Relaxed structures: CoS2

In CoS2, one S atom in 16 was replaced by P or Cl. All runs used one cell of 24 atoms, in which the atoms and the lattice relaxed.

P substituting for S in CoS2 (Pa-3), 1 in 16, spin-polarized, relaxed in PBEsol (VASP):
{"group": "R3", "cell": {"a": 7.619, "c": 18.653}, "sites": [["Co", "3a", 0, 0, 0.0001], ["Co", "3a", 0, 0, 0.4999], ["Co", "9b", 0.0007, 0.5003, 0.4997], ["Co", "9b", 0.0009, 0.501, 0.0001], ["P", "3a", 0, 0, 0.3084], ["S", "3a", 0, 0, 0.1917], ["S", "3a", 0, 0, 0.692], ["S", "3a", 0, 0, 0.809], ["S", "9b", 0.0089, 0.2552, 0.5642], ["S", "9b", 0.0099, 0.2563, 0.0635], ["S", "9b", 0.0862, 0.6757, 0.6031], ["S", "9b", 0.0888, 0.6765, 0.1024]]}

Cl substituting for S in CoS2 (Pa-3), 1 in 16, spin-polarized, relaxed in PBEsol (VASP):
{"group": "R3", "cell": {"a": 7.631, "c": 18.855}, "sites": [["Cl", "3a", 0, 0, 0.3191], ["Co", "3a", 0, 0, 0.5007], ["Co", "3a", 0, 0, 0.9992], ["Co", "9b", 0.0043, 0.5027, 0.4998], ["Co", "9b", 0.1712, 0.3429, 0.3344], ["S", "3a", 0, 0, 0.1747], ["S", "3a", 0, 0, 0.6917], ["S", "3a", 0, 0, 0.8092], ["S", "9b", 0.0093, 0.2555, 0.0636], ["S", "9b", 0.0108, 0.2572, 0.5645], ["S", "9b", 0.0863, 0.6771, 0.1037], ["S", "9b", 0.0876, 0.6775, 0.6025]]}
